Relaxed structures: Sc2AlN3

In Sc2AlN3, one Al atom in 4 was replaced by Zn or Ga. All runs used one cell of 24 atoms, in which the atoms and the lattice relaxed.

Sc2AlN3 (P21/m), relaxed in LDA (Quantum ESPRESSO):
{"group": "P2_1/m", "cell": {"a": 4.365, "b": 4.342, "c": 6.745, "beta": 108.88}, "sites": [["Al", "2e", 0.4185, 0.75, 0.837], ["N", "2e", 0.0842, 0.25, 0.1682], ["N", "2e", 0.2575, 0.75, 0.5151], ["N", "2e", 0.4247, 0.25, 0.8494], ["Sc", "2e", 0.082, 0.75, 0.1639], ["Sc", "2e", 0.2522, 0.25, 0.5045]]}

Zn substituting for Al in Sc2AlN3 (P21/m), 1 in 4, spin-polarized, relaxed in LDA (Quantum ESPRESSO):
24
Lattice="4.3756 0.0038 -4.3588 -4.3756 -0.0038 -4.3588 -2.1823 6.4102 0" pbc="T T T"
Sc 0.002 1.049 -7.628
N -2.185 5.338 -7.626
Al -2.186 1.029 -5.448
N -0.129 1.083 -5.448
Zn 2.188 1.068 -5.448
Sc -4.371 3.227 -5.448
N -2.185 3.171 -5.448
Sc 0.002 3.218 -5.448
N -4.37 5.396 -5.448
Sc -2.169 5.361 -5.448
N 0.001 5.38 -5.448
N -2.186 0.958 -3.369
Sc 0.002 1.049 -3.269
Sc -2.185 3.166 -3.267
Sc 2.191 3.17 -3.271
N -4.373 3.279 -3.27
N 0.003 3.283 -3.268
N -2.185 5.338 -3.271
Al -4.371 5.366 -3.288
Al 0.005 5.37 -3.25
N 2.189 0.962 -3.169
N 0.132 1.081 -1.09
N -2.184 3.205 -1.09
Sc -2.2 5.373 -1.09

Ga substituting for Al in Sc2AlN3 (P21/m), 1 in 4, relaxed in LDA (Quantum ESPRESSO):
24
Lattice="4.3799 -0.0002 -4.3543 -4.3799 0.0002 -4.3543 -2.1902 6.3926 0" pbc="T T T"
Sc 0 1.046 -7.62
N -2.189 5.318 -7.62
Al -2.19 1.041 -5.443
Ga 2.188 1.047 -5.443
N -0.071 1.081 -5.443
N -2.19 3.128 -5.443
N 2.189 3.138 -5.443
Sc -4.372 3.222 -5.443
Sc -0.008 3.224 -5.443
Sc -2.192 5.347 -5.443
N -4.379 5.41 -5.443
N -0.001 5.41 -5.443
N -2.19 0.956 -3.307
Sc 0 1.046 -3.266
Sc -2.19 3.169 -3.269
Sc 2.19 3.169 -3.262
N -4.38 3.286 -3.266
N 0 3.286 -3.265
Al -4.381 5.344 -3.287
N -2.189 5.318 -3.266
N 2.19 0.956 -3.224
Al -0.001 5.344 -3.244
N 0.072 1.076 -1.089
Sc -2.188 5.348 -1.089

Ga substituting for Al in Sc2AlN3 (P21/m), 1 in 4, relaxed in r2SCAN (VASP):
24
Lattice="4.4606 -0.0007 -4.4226 -4.4606 0.0007 -4.4226 -2.2314 6.4683 0" pbc="T T T"
Sc -0.01 1.053 -7.742
N -2.156 5.38 -7.74
Al -2.236 1.045 -5.528
N -0.066 1.095 -5.528
Ga 2.206 1.055 -5.528
N -2.228 3.144 -5.528
N 2.229 3.15 -5.528
Sc -4.451 3.258 -5.528
Sc -0.01 3.264 -5.528
Sc -2.241 5.413 -5.528
N -4.455 5.486 -5.528
N 0.004 5.487 -5.528
N -2.221 0.953 -3.363
N 2.239 0.952 -3.271
Sc -0.01 1.053 -3.314
Sc -2.235 3.208 -3.322
Sc 2.226 3.207 -3.312
N -4.452 3.349 -3.319
N 0.009 3.348 -3.315
Al -4.538 5.415 -3.346
N -2.156 5.38 -3.317
Al -0.077 5.415 -3.288
N 0.091 1.089 -1.106
Sc -2.239 5.418 -1.106
